Crystal record: ScZnGa5 (P4/mmm)

This crystal was derived from YZnGa5 (P4/mmm) by replacing Y by Sc.

Method
We optimised the atoms and lattice with plane-wave r2SCAN, keeping the symmetry. For comparison we relaxed it with the hybrid HSE06 and PBEsol.

Computing times, on virtual CPUs of a shared Intel Xeon server
Method | k-points | One run
r2SCAN | 9×9×6 | 46 s on 1 CPU
PBEsol | 9×9×6 | 33 s on 1 CPU
r2SCAN+SOC | 9×9×6 | 1.9 min on 1 CPU
HSE06 | 7×7×5 | 53 s on 4 CPUs
HISS | 7×7×5 | 63 s on 4 CPUs
One run is the wall time to compute the 7-atom cell from scratch, at fixed geometry with those k-points, plus any analysis of its bands, orbitals and charges, which differs between methods.

The resistivity is only the part that phonons cause in a perfect, ordered crystal, by the Boltzmann equation with harmonic phonons and no thermal expansion. In tests, half of 74 compounds measured 1.1 to 2 times r2SCAN's value, or 1.2 to 2.1 times PBEsol's, in part from their defects. A quarter measured more, carbides often several times as much, and a few about a third less than was computed. The mean over directions is the inverse of the mean conductivity, and is near a polycrystal's value. HSE06 tends to make a metal's bands too wide and its moments too large, so a GGA is often nearer to measurement.

Properties
Formation energy (eV/atom): r2SCAN gives −0.214, HSE06 gives −0.218, PBEsol gives −0.239
Volume per atom (Å³): r2SCAN gives 17.64, HSE06 gives 17.96, PBEsol gives 17.36
Resistivity from phonons at 300 K (mean over directions), in μΩ cm: r2SCAN gives 22.6, PBEsol gives 21.8
Bulk modulus (GPa): HSE06 gives 67, PBEsol gives 70

It has no band gap in r2SCAN, and the states at the Fermi level are mainly Ga p, Sc d and Ga s. It has none in HSE06 or HISS either.

Stability
At 0 K, r2SCAN finds no imaginary vibration in a supercell of 126 atoms, though the machine-learned potential SevenNet-0 finds a vibration that is very soft or unstable.

Structure
{"space_group": "P4/mmm (No. 123)", "abc_angstrom": [4.351, 4.351, 6.522], "angles": [90, 90, 90], "sites": [["Zn", "1b", 0, 0, 0.5], ["Ga", "1c", 0.5, 0.5, 0], ["Ga", "4i", 0, 0.5, 0.289], ["Sc", "1a", 0, 0, 0]]}